Relaxed structures: GeBiSbTe4

In GeBiSbTe4, every Sb atom was replaced by Ga or In. Each began in the structure of GeBiSbTe4, and the atoms and the lattice relaxed within its symmetry.

GeBiGaTe4 (I-4m2), unstable to distortion according to a learned potential, relaxed in PBE (VASP):
{"group": "I-4m2", "cell": {"a": 6.099, "c": 11.709}, "sites": [["Bi", "2d", 0, 0.5, 0.75], ["Ga", "2b", 0, 0, 0.5], ["Ge", "2a", 0, 0, 0], ["Te", "4e", 0, 0, 0.2547], ["Te", "4f", 0, 0.5, 0.0145]]}

GeBiInTe4 (I-4m2), unstable to distortion according to a learned potential, relaxed in PBE (VASP):
{"group": "I-4m2", "cell": {"a": 6.172, "c": 12.021}, "sites": [["Bi", "2d", 0, 0.5, 0.75], ["Ge", "2a", 0, 0, 0], ["In", "2b", 0, 0, 0.5], ["Te", "4e", 0, 0, 0.2476], ["Te", "4f", 0, 0.5, 0.0095]]}

GeBiGaTe4 (I-4m2), held on the lattice of GeBiSbTe4, relaxed in PBE (VASP):
{"group": "I-4m2", "cell": {"a": 6.182, "c": 12.152}, "sites": [["Bi", "2d", 0, 0.5, 0.75], ["Ga", "2b", 0, 0, 0.5], ["Ge", "2a", 0, 0, 0], ["Te", "4e", 0, 0, 0.254], ["Te", "4f", 0, 0.5, 0.0072]]}
